Relaxed structures: TlBiS2

In TlBiS2, every Tl atom was replaced by K, Rb or Ag. Each began in the structure of TlBiS2, and the atoms and the lattice relaxed within its symmetry.

KBiS2 (R-3m), relaxed in LDA (GPAW):
{"group": "R-3m", "cell": {"a": 4.046, "c": 21.61}, "sites": [["Bi", "3a", 0, 0, 0], ["K", "3b", 0, 0, 0.5], ["S", "6c", 0, 0, 0.2609]]}

RbBiS2 (R-3m), relaxed in LDA (GPAW):
{"group": "R-3m", "cell": {"a": 4.077, "c": 22.54}, "sites": [["Bi", "3a", 0, 0, 0], ["Rb", "3b", 0, 0, 0.5], ["S", "6c", 0, 0, 0.2646]]}

AgBiS2 (R-3m), unstable to distortion according to a learned potential, relaxed in LDA (GPAW):
{"group": "R-3m", "cell": {"a": 3.955, "c": 18.243}, "sites": [["Ag", "3b", 0, 0, 0.5], ["Bi", "3a", 0, 0, 0], ["S", "6c", 0, 0, 0.2436]]}

KBiS2 (R-3m), held on the lattice of TlBiS2, relaxed in LDA (GPAW):
{"group": "R-3m", "cell": {"a": 4.051, "c": 21.184}, "sites": [["Bi", "3a", 0, 0, 0], ["K", "3b", 0, 0, 0.5], ["S", "6c", 0, 0, 0.2602]]}
